Tetragonal RhPdZn2 from first principles

RhPdZn2 was built from IrPdZn2 (P4/mmm) by replacing Ir by Rh.

Our DFT code relaxed the cell in r2SCAN, with our DFT code's soft PAW datasets, plane waves to 500 eV, Gaussian smearing of 0.1 eV. A copy was also relaxed with PBEsol (our DFT code).

Computing times, on virtual CPUs of a shared Intel Xeon server
Method | k-points | One run
r2SCAN (our DFT code) | 8×8×12 | 41 s on 1 CPU
PBEsol (our DFT code) | 8×8×12 | 36 s on 1 CPU
rSCAN (Quantum ESPRESSO) | 8×8×12 | not given
MS-B86bl (VASP) | 8×8×12 | not given
HSE06 (our DFT code) | 7×7×10 | 86 s on 2 CPUs
One run is the wall time to compute the 4-atom cell from scratch, at fixed geometry with those k-points, plus any analysis of its bands, orbitals and charges, which differs between methods.

The plasma energy is the unscreened one, from the bands' slopes on the Fermi surface, which was sampled on a fine grid of its own, and not on the k-mesh. It is not the plasmon's energy, which is shifted by transitions between bands. Among metals that have been measured, Drude fits to optical data mostly come within 10% of such values for simple and noble metals. They are up to about 40% lower for transition metals and their compounds, and lower still for strongly correlated ones. The mean over directions is a root mean square. The resistivity is only the part that phonons cause in a perfect, ordered crystal, by the Boltzmann equation with harmonic phonons and no thermal expansion. In tests, half of 74 compounds measured 1.1 to 2 times r2SCAN's value, or 1.2 to 2.1 times PBEsol's, in part from their defects. A quarter measured more, carbides often several times as much, and a few about a third less than was computed. The mean over directions is the inverse of the mean conductivity, and is near a polycrystal's value.

The crystal is tetragonal, P4/mmm (No. 123), with a = 4.220 Å, c = 3.041 Å. Its sites are Zn 2e (0, 1/2, 1/2); Pd 1c (1/2, 1/2, 0); Rh 1a (0, 0, 0).

Property | r2SCAN | PBEsol
Formation energy (eV/atom) | −0.562 | −0.518
Volume per atom (Å³) | 13.54 | 13.35
Resistivity from phonons at 300 K (mean over directions), in μΩ cm | 3.76 | 3.67
Drude plasma energy (mean over directions), in eV | 5.57 | 5.48

It has no band gap in r2SCAN. It has none in HSE06 either.

At 0 K, r2SCAN finds no imaginary vibration in a supercell of 144 atoms.